Computed properties of W2Pt4Ni3 (C2/m)

The starting structure is a calculated one from the Alexandria database (agm005629847).

Our DFT code relaxed the cell in r2SCAN, with our DFT code's soft PAW datasets, plane waves to 500 eV, Gaussian smearing of 0.1 eV. That geometry also served for the hybrid HSE06 (our DFT code). A copy was also relaxed with PBEsol (our DFT code) and the machine-learned potential PET-OMat-S.

Computing times, on virtual CPUs of a shared AMD EPYC server
Method | k-points | One run
r2SCAN (our DFT code) | 9×9×4 | 1.7 min on 1 CPU
r2SCAN (VASP) | 9×9×4 | not given
PBEsol (our DFT code) | 9×9×4 | 70 s on 1 CPU
rMS-RPBEl (VASP) | 9×9×4 | not given
r2SCAN (our DFT code, second run) | 9×9×4 | 78 s on 1 CPU
HISS (our DFT code) | 9×9×4 | 90 s on 8 CPUs
HSE06 (our DFT code) | 9×9×4 | 95 s on 8 CPUs
PET-OMat-S | n/a | under 1 s on 1 CPU
One run is the wall time to compute the 9-atom cell from scratch, at fixed geometry with those k-points, plus any analysis of its bands, orbitals and charges, which differs between methods.

The properties listed below are for a state with no moment on Ni. HSE06 tends to make a metal's bands too wide and its moments too large, so a GGA is often nearer to measurement. The density of states is a broadened average over interpolated bands, and can be 20% or more from the value at the Fermi level itself. The k-mesh alone can make changes of about 3% in the density of states, so its trend here is hardly resolved.

The crystal is monoclinic (C2/m). Its primitive cell in extended XYZ format, in Å:
9
Lattice="4.3058 -1.8925 0.0044 4.3058 1.8925 0.0044 -2.5989 0 7.5582" pbc="T T T"
Ni 0 0 0
Ni 1.648 0 3.368
Ni 4.365 0 4.199
W 0.824 0 5.784
W 5.188 0 1.783
Pt -0.791 0 2.531
Pt 6.804 0 5.036
Pt 2.605 0 0.837
Pt 3.408 0 6.73

At 0 K, PBEsol finds no imaginary vibration at the zone centre.

Property | r2SCAN | HSE06 | PBEsol | PET-OMat-S
Formation energy (eV/atom) | −0.249 | n/a | −0.286 | −0.258
Volume per atom (Å³) | 13.69 | n/a | 13.53 | 14.00
Bulk modulus (GPa) | n/a | n/a | 294 | 254
Density of states at E_F (states/eV per atom) | 0.44 | 0.35 | 0.47 | n/a
Shear modulus (GPa) | n/a | n/a | 124 | 99
Debye temperature from elasticity (K) | n/a | n/a | 366 | 331

It has no band gap in r2SCAN, and the states at the Fermi level are mainly Ni d, W d and Pt d. It has none in HISS or HSE06 either. The force field EAM has no result, as it relaxes the parent to another structure.